Tetragonal TiNbW2Ru4Co8 from first principles

This crystal was derived from TaWRu2Co4 (P4mm; itself made from TaCo3 by substitution) by replacing 50% of the Ta by Nb in an ordered pattern, then replacing Ta by Ti.

How was it computed?
r2SCAN: meta-GGA DFT (VASP), gave the structure
PBEsol: plane-wave DFT (VASP), relaxed for itself
SevenNet-l3i5: machine-learned potential, relaxed for itself

Computing times, on virtual CPUs of a shared Intel Xeon server
Method | k-points | One run
r2SCAN (VASP) | 7×7×7 | 4 min on 12 CPUs
PBEsol (VASP) | 7×7×7 | 2 min on 8 CPUs
SevenNet-l3i5 | n/a | 1 s on 1 CPU
One run is the wall time to compute the 16-atom cell from scratch, at fixed geometry with those k-points, plus any analysis of its bands, orbitals and charges, which differs between methods.

The properties listed below are for a state with no moment on Co. The density of states is a broadened average over interpolated bands, and can be 20% or more from the value at the Fermi level itself.

Where are the atoms?
Tetragonal, I4mm (No. 107), with a = 5.208 Å, c = 14.596 Å
Co 8c (0.252, 0.252, 0.3769), 4b (0, 1/2, 0.4929), 4b (0, 1/2, 0.2569)
Ru 8c (0.251, 0.251, 0.1228)
Nb 2a (0, 0, 0.2564)
Ti 2a (0, 0, 0.7567)
W 2a (0, 0, 0.9958), 2a (0, 0, 0.4926)

What is known of its stability?
At 0 K, SevenNet-l3i5 finds a vibration that is very soft or unstable.

What does the calculation predict?
Method | Formation energy (eV/atom) | Volume per atom (Å³) | Bulk modulus (GPa) | Density of states within 0.4 eV of E_F (states/eV per atom)
r2SCAN | 0.007 | 12.37 | n/a | 0.86
PBEsol | −0.136 | 12.19 | n/a | 1.00
SevenNet-l3i5 | −0.119 | 12.79 | 231 | n/a

It has no band gap in r2SCAN, and the states at the Fermi level are mainly Co d and Ru d.